Relaxed structures: BaH2

In BaH2, every Ba atom was replaced by Sr or Pb. Each began in the structure of BaH2, and the atoms and the lattice relaxed within its symmetry.

BaH2 (Pnma), relaxed in PBEsol (VASP):
{"group": "Pnma", "cell": {"a": 6.632, "b": 4.11, "c": 7.703}, "sites": [["Ba", "4c", 0.2396, 0.75, 0.6111], ["H", "4c", 0.027, 0.25, 0.8121], ["H", "4c", 0.1487, 0.25, 0.428]]}

BaH2 (Pnma), relaxed in PBE (Quantum ESPRESSO):
{"group": "Pnma", "cell": {"a": 6.833, "b": 4.161, "c": 7.858}, "sites": [["Ba", "4c", 0.2392, 0.75, 0.6124], ["H", "4c", 0.0284, 0.25, 0.8196], ["H", "4c", 0.1448, 0.25, 0.4285]]}

BaH2 (Pnma), relaxed in vdW-DF-C09 (SIESTA):
{"group": "Pnma", "cell": {"a": 6.683, "b": 4.13, "c": 7.765}, "sites": [["Ba", "4c", 0.2401, 0.75, 0.6117], ["H", "4c", 0.0277, 0.25, 0.8144], ["H", "4c", 0.1482, 0.25, 0.4285]]}

SrH2 (Pnma), relaxed in PBEsol (VASP):
{"group": "Pnma", "cell": {"a": 6.247, "b": 3.813, "c": 7.201}, "sites": [["H", "4c", 0.0264, 0.25, 0.818], ["H", "4c", 0.1463, 0.25, 0.4279], ["Sr", "4c", 0.2395, 0.75, 0.611]]}

SrH2 (Pnma), relaxed in vdW-DF-C09 (SIESTA):
{"group": "Pnma", "cell": {"a": 6.273, "b": 3.822, "c": 7.225}, "sites": [["H", "4c", 0.0263, 0.25, 0.8194], ["H", "4c", 0.1463, 0.25, 0.428], ["Sr", "4c", 0.2391, 0.75, 0.6113]]}

PbH2 (Pnma), unstable to distortion according to a learned potential, relaxed in PBEsol (VASP):
{"group": "Pnma", "cell": {"a": 5.217, "b": 4.131, "c": 8.658}, "sites": [["H", "4c", 0.1045, 0.25, 0.8965], ["H", "4c", 0.1197, 0.25, 0.5241], ["Pb", "4c", 0.2312, 0.75, 0.5957]]}

PbH2 (Pnma), unstable to distortion according to a learned potential, relaxed in PBE (Quantum ESPRESSO) (doubtful: it relaxed to a cell whose proportions differ from the given one's by over 8%):
{"group": "Pnma", "cell": {"a": 5.368, "b": 4.247, "c": 9.661}, "sites": [["H", "4c", 0.11, 0.25, 0.9094], ["H", "4c", 0.1129, 0.25, 0.5254], ["Pb", "4c", 0.2247, 0.75, 0.5856]]}

PbH2 (Pnma), unstable to distortion according to a learned potential, relaxed in r2SCAN (VASP):
{"group": "Pnma", "cell": {"a": 5.313, "b": 4.196, "c": 9.059}, "sites": [["H", "4c", 0.1098, 0.25, 0.9011], ["H", "4c", 0.1161, 0.25, 0.5245], ["Pb", "4c", 0.2272, 0.75, 0.5916]]}

PbH2 (Pnma), unstable to distortion according to a learned potential, relaxed in vdW-DF-C09 (SIESTA):
{"group": "Pnma", "cell": {"a": 5.324, "b": 4.196, "c": 8.475}, "sites": [["H", "4c", 0.1099, 0.25, 0.8892], ["H", "4c", 0.1198, 0.25, 0.526], ["Pb", "4c", 0.2286, 0.75, 0.597]]}

SrH2 (Pnma), held on the lattice of BaH2, relaxed in PBEsol (VASP):
{"group": "Pnma", "cell": {"a": 6.633, "b": 4.11, "c": 7.703}, "sites": [["H", "4c", 0.0211, 0.25, 0.8315], ["H", "4c", 0.1416, 0.25, 0.4249], ["Sr", "4c", 0.2405, 0.75, 0.6044]]}

SrH2 (Pnma), held on the lattice of BaH2, relaxed in PBE (Quantum ESPRESSO):
{"group": "Pnma", "cell": {"a": 6.832, "b": 4.161, "c": 7.858}, "sites": [["H", "4c", 0.0161, 0.25, 0.8402], ["H", "4c", 0.1384, 0.25, 0.4231], ["Sr", "4c", 0.2432, 0.75, 0.6006]]}

SrH2 (Pnma), held on the lattice of BaH2, relaxed in r2SCAN (VASP):
{"group": "Pnma", "cell": {"a": 6.792, "b": 4.146, "c": 7.852}, "sites": [["H", "4c", 0.0193, 0.25, 0.8373], ["H", "4c", 0.1393, 0.25, 0.4243], ["Sr", "4c", 0.2419, 0.75, 0.6031]]}

SrH2 (Pnma), held on the lattice of BaH2, relaxed in vdW-DF-C09 (SIESTA):
{"group": "Pnma", "cell": {"a": 6.682, "b": 4.13, "c": 7.765}, "sites": [["H", "4c", 0.0211, 0.25, 0.8323], ["H", "4c", 0.1415, 0.25, 0.4246], ["Sr", "4c", 0.241, 0.75, 0.6039]]}
